Relaxed structures: PdSeS

A uniaxial stress strained PdSeS along [001]. Positive strain is tensile. Indices refer to the conventional cell of the ordered crystal (P21/c). The atoms and the rest of the lattice relaxed, so that the only stress is the imposed one.

PdSeS (P21/c), relaxed in rVV10 (our DFT code):
{"group": "P2_1/c", "cell": {"a": 5.729, "b": 5.825, "c": 7.659, "beta": 91.87}, "sites": [["Pd", "2a", 0, 0, 0], ["Pd", "2d", 0.5, 0, 0.5], ["S", "4e", 0.3964, 0.1145, 0.0743], ["Se", "4e", 0.1115, 0.6113, 0.1075]]}

PdSeS (P21/c), relaxed in rev-vdW-DF2 (CP2K):
{"group": "P2_1/c", "cell": {"a": 5.725, "b": 5.808, "c": 7.228, "beta": 90.9}, "sites": [["Pd", "2a", 0, 0, 0], ["Pd", "2d", 0.5, 0, 0.5], ["S", "4e", 0.396, 0.1134, 0.0793], ["Se", "4e", 0.109, 0.61, 0.1151]]}

PdSeS (P21/c), -1% uniaxial strain along [001], relaxed in rVV10 (our DFT code):
{"group": "P2_1/c", "cell": {"a": 5.742, "b": 5.833, "c": 7.581, "beta": 91.62}, "sites": [["Pd", "2a", 0, 0, 0], ["Pd", "2d", 0.5, 0, 0.5], ["S", "4e", 0.3959, 0.1144, 0.0746], ["Se", "4e", 0.1113, 0.6113, 0.1079]]}

PdSeS (P21/c), -1% uniaxial strain along [001], relaxed in r2SCAN+rVV10 (our DFT code):
{"group": "P2_1/c", "cell": {"a": 5.606, "b": 5.71, "c": 7.655, "beta": 92.44}, "sites": [["Pd", "2a", 0, 0, 0], ["Pd", "2d", 0.5, 0, 0.5], ["S", "4e", 0.3966, 0.1153, 0.0731], ["Se", "4e", 0.1128, 0.6119, 0.1047]]}

PdSeS (P21/c), -0.5% uniaxial strain along [001], relaxed in rVV10 (our DFT code):
{"group": "P2_1/c", "cell": {"a": 5.735, "b": 5.829, "c": 7.619, "beta": 91.74}, "sites": [["Pd", "2a", 0, 0, 0], ["Pd", "2d", 0.5, 0, 0.5], ["S", "4e", 0.3961, 0.1145, 0.0745], ["Se", "4e", 0.1114, 0.6113, 0.1077]]}

PdSeS (P21/c), -0.5% uniaxial strain along [001], relaxed in r2SCAN+rVV10 (our DFT code):
{"group": "P2_1/c", "cell": {"a": 5.601, "b": 5.707, "c": 7.693, "beta": 92.5}, "sites": [["Pd", "2a", 0, 0, 0], ["Pd", "2d", 0.5, 0, 0.5], ["S", "4e", 0.3968, 0.1153, 0.073], ["Se", "4e", 0.1127, 0.6118, 0.1045]]}

PdSeS (P21/c), +0.5% uniaxial strain along [001], relaxed in rVV10 (our DFT code):
{"group": "P2_1/c", "cell": {"a": 5.723, "b": 5.822, "c": 7.696, "beta": 91.97}, "sites": [["Pd", "2a", 0, 0, 0], ["Pd", "2d", 0.5, 0, 0.5], ["S", "4e", 0.3966, 0.1146, 0.0741], ["Se", "4e", 0.1116, 0.6112, 0.1072]]}

PdSeS (P21/c), +0.5% uniaxial strain along [001], relaxed in r2SCAN+rVV10 (our DFT code):
{"group": "P2_1/c", "cell": {"a": 5.591, "b": 5.702, "c": 7.771, "beta": 92.7}, "sites": [["Pd", "2a", 0, 0, 0], ["Pd", "2d", 0.5, 0, 0.5], ["S", "4e", 0.3974, 0.1152, 0.0727], ["Se", "4e", 0.1128, 0.6117, 0.104]]}

PdSeS (P21/c), +1% uniaxial strain along [001], relaxed in rVV10 (our DFT code):
{"group": "P2_1/c", "cell": {"a": 5.716, "b": 5.818, "c": 7.734, "beta": 92.09}, "sites": [["Pd", "2a", 0, 0, 0], ["Pd", "2d", 0.5, 0, 0.5], ["S", "4e", 0.3968, 0.1146, 0.074], ["Se", "4e", 0.1117, 0.6112, 0.107]]}

PdSeS (P21/c), +1% uniaxial strain along [001], relaxed in r2SCAN+rVV10 (our DFT code):
{"group": "P2_1/c", "cell": {"a": 5.586, "b": 5.7, "c": 7.81, "beta": 92.8}, "sites": [["Pd", "2a", 0, 0, 0], ["Pd", "2d", 0.5, 0, 0.5], ["S", "4e", 0.3976, 0.1152, 0.0725], ["Se", "4e", 0.1129, 0.6117, 0.1038]]}

PdSeS (P21/c), +1% uniaxial strain along [001], relaxed in rev-vdW-DF2 (CP2K):
{"group": "P2_1/c", "cell": {"a": 5.711, "b": 5.799, "c": 7.304, "beta": 91.02}, "sites": [["Pd", "2a", 0, 0, 0], ["Pd", "2d", 0.5, 0, 0.5], ["S", "4e", 0.3962, 0.1135, 0.0788], ["Se", "4e", 0.1087, 0.6099, 0.1146]]}

PdSeS (P21/c), +1% uniaxial strain along [001], other dimensions held, relaxed in rVV10 (our DFT code):
{"group": "P2_1/c", "cell": {"a": 5.728, "b": 5.826, "c": 7.734, "beta": 91.85}, "sites": [["Pd", "2a", 0, 0, 0], ["Pd", "2d", 0.5, 0, 0.5], ["S", "4e", 0.3962, 0.1146, 0.0737], ["Se", "4e", 0.1115, 0.6114, 0.1065]]}

PdSeS (P21/c), +1% uniaxial strain along [001], other dimensions held, relaxed in r2SCAN+rVV10 (our DFT code):
{"group": "P2_1/c", "cell": {"a": 5.597, "b": 5.705, "c": 7.81, "beta": 92.64}, "sites": [["Pd", "2a", 0, 0, 0], ["Pd", "2d", 0.5, 0, 0.5], ["S", "4e", 0.3971, 0.1153, 0.0722], ["Se", "4e", 0.1128, 0.6118, 0.1034]]}
